Relaxed structures: Ta2Nb4C3

The Nb and Ta atoms of Ta2Nb4C3 were arranged in different patterns on the sites that they share. All patterns used one cell of 9 atoms with 6 of these sites, and the atoms and the lattice relaxed.

Ta2Nb4C3 (C2/m), C2/m order with 50% unlike pairs, relaxed in LDA:
{"group": "C2/m", "cell": {"a": 11.185, "b": 3.087, "c": 7.257, "beta": 103.94}, "sites": [["C", "2c", 0, 0, 0.5], ["C", "4i", 0.1657, 0.5, 0.8332], ["Nb", "4i", 0.139, 0.5, 0.5267], ["Nb", "4i", 0.194, 0.5, 0.1393], ["Ta", "4i", 0.0273, 0, 0.806]]}

Ta2Nb4C3 (C2/m), C2/m order with 44% unlike pairs, relaxed in LDA:
{"group": "C2/m", "cell": {"a": 11.17, "b": 3.089, "c": 7.266, "beta": 104.03}, "sites": [["C", "2a", 0, 0, 0], ["C", "4i", 0.1677, 0.5, 0.3347], ["Nb", "4i", 0.0273, 0, 0.3061], ["Nb", "4i", 0.1394, 0.5, 0.0283], ["Ta", "4i", 0.1937, 0.5, 0.6394]]}

Ta2Nb4C3 (C2/m), C2/m order with 39% unlike pairs, relaxed in LDA:
{"group": "C2/m", "cell": {"a": 11.17, "b": 3.088, "c": 7.265, "beta": 104.02}, "sites": [["C", "2d", 0, 0.5, 0.5], ["C", "4i", 0.1665, 0, 0.832], ["Nb", "4i", 0.0273, 0.5, 0.8056], ["Nb", "4i", 0.1942, 0, 0.139], ["Ta", "4i", 0.1399, 0, 0.5273]]}
